Relaxed structures: HfVSe4

Sheets with different numbers of (100) layers were taken from layered HfVSe4, stacked as in the bulk. Indices refer to the conventional cell of the ordered crystal (P2/m). On the hexagonal axes of the simpler crystal in which V and Hf aren't told apart, (100) is of the type {0001}. Each sheet stands free in vacuum, and its atoms and in-plane lattice relaxed.

A sheet of HfVSe4 (P2/m), 1 layer, spin-polarized, relaxed in PBE+D3(BJ) (GPAW):
6
Lattice="3.535 0 0 0 6.1428 0 0 0 16.2279" pbc="T T F"
Se 1.768 1.097 6.488
Se 0 4.004 6.558
Hf 0 0 8.114
V 1.768 3.071 8.114
Se 0 2.138 9.67
Se 1.768 5.046 9.74

A sheet of HfVSe4 (P2/m), 2 layers, spin-polarized, relaxed in PBE+D3(BJ) (GPAW):
12
Lattice="3.533 0 0 0 6.1375 0 0 0 22.1597" pbc="T T F"
Se 1.766 1.111 6.461
Se 0 3.997 6.534
Hf 0 0.002 8.07
V 1.766 3.084 8.117
Se 0 2.135 9.638
Se 1.766 5.053 9.708
Se 1.766 1.095 12.452
Se 0 4.012 12.522
V 1.766 3.063 14.043
Hf 0 0.008 14.09
Se 0 2.151 15.626
Se 1.766 5.037 15.698
